Computed properties of AlB3N2Sb2 (Cm)

This crystal was built from GaB3N2P2 (Cm; itself made from BN by substitution) by replacing Ga by Al, then replacing P by Sb.

How was it computed?
VASP relaxed the cell in r2SCAN, with PBE PAW potentials (B, N, Al, Sb), a 520 eV cutoff, Gaussian smearing of 0.1 eV. A copy was also relaxed with PBEsol (VASP) and the machine-learned potential PET-MAD-S 1.6.

Computing times, on virtual CPUs of a shared server
Method | k-points | One run
r2SCAN (VASP) | 13×9×13 | not given
r2SCAN (GPAW) | 13×9×13 | 57 min on 8 CPUs
PBEsol (VASP) | 13×9×13 | not given
TPSS (VASP) | 13×9×13 | not given
PET-MAD-S 1.6 | n/a | under 1 s on 1 CPU
One run is the wall time to compute the 8-atom cell from scratch, at fixed geometry with those k-points, plus any analysis of its bands, orbitals and charges, which differs between methods.

An atom moved by 1.2 Å as the cell relaxed, so its bonds may not be those that it was built with. The cell's proportions changed by 38% as it relaxed. A machine-learned potential finds that this structure, once disturbed, distorts and gains at least 90 meV per atom. The density of states is a broadened average over interpolated bands, and can be 20% or more from the value at the Fermi level itself.

Where are the atoms?
The crystal is monoclinic, Cm (No. 8), with a = 12.768 Å, b = 2.798 Å, c = 6.587 Å, β = 117.2°. Its sites are B 2a (0.6742, 0, 0.325), 2a (0.8476, 0, 0.978), 2a (0.0455, 0, 0.963); N 2a (0.9149, 0, 0.844), 2a (0.1285, 0, 0.209); Sb 2a (0.4218, 0, 0.311), 2a (0.6439, 0, 0.766); Al 2a (0.3236, 0, 0.603).

What is known of its stability?
At 0 K, PET-MAD-S 1.6 finds it unstable, with imaginary vibration at the zone centre (down to 48i cm⁻¹). In r2SCAN it is unstable against its elements.

What does the calculation predict?
Property | r2SCAN | PBEsol | PET-MAD-S 1.6
Formation energy (eV/atom) | 0.132 | 0.085 | 0.183
Volume per atom (Å³) | 13.08 | 12.92 | 13.17
Density of states at E_F (states/eV per atom) | 0.20 | 0.22 | n/a

It has no band gap in r2SCAN.